Orthorhombic VHf2NbC4 from first principles

This crystal was built from VTa2NbC4 (Cmmm; itself made from TaC by substitution) by replacing Ta by Hf.

Method
Structure relaxed by r2SCAN in our DFT code. Relaxed separately: the hybrid HSE06 (our DFT code) and PBEsol (our DFT code).

Computing times, on virtual CPUs of a shared AMD EPYC server
Method | k-points | One run
r2SCAN (our DFT code) | 8×8×12 | 60 s on 1 CPU
r2SCAN (VASP) | 8×8×12 | not given
PBEsol (our DFT code) | 8×8×12 | 47 s on 1 CPU
r2SCAN+SOC (our DFT code) | 8×8×12 | 81 s on 2 CPUs
HSE06 (our DFT code) | 7×7×10 | 48 s on 6 CPUs
HSE12s (our DFT code) | 7×7×10 | 59 s on 6 CPUs
One run is the wall time to compute the 8-atom cell from scratch, at fixed geometry with those k-points, plus any analysis of its bands, orbitals and charges, which differs between methods.

The formation energy's elemental references include diamond-cubic C. HSE06 tends to make a metal's bands too wide and its moments too large, so a GGA is often nearer to measurement. The density of states is a broadened average over interpolated bands, and can be 20% or more from the value at the Fermi level itself.

Structure
The crystal is orthorhombic (Cmmm). Its primitive cell in extended XYZ format, in Å:
8
Lattice="3.177 -4.4692 0 3.177 4.4692 0 0 0 3.1856" pbc="T T T"
C 3.177 -2.265 0
C 1.543 0 1.593
C 4.811 0 1.593
C 3.177 2.265 0
V 0 0 0
Nb 3.177 0 0
Hf 1.588 -2.235 1.593
Hf 1.588 2.235 1.593

Properties
Property | Method and value
Formation energy (eV/atom) | r2SCAN gives −0.798, HSE06 gives −0.726, PBEsol gives −0.703
Volume per atom (Å³) | r2SCAN gives 11.31, HSE06 gives 11.17, PBEsol gives 11.06
Bulk modulus (GPa) | PBEsol gives 274
Density of states at E_F (states/eV per atom) | r2SCAN gives 0.39, HSE06 gives 0.31, PBEsol gives 0.39
Shear modulus (GPa) | PBEsol gives 200
Debye temperature from elasticity (K) | PBEsol gives 651

It has no band gap in r2SCAN. It has none in HSE06 or HSE12s either.

Stability
At 0 K, PBEsol finds an imaginary vibration in a supercell of 128 atoms, which may only come from too few k-points.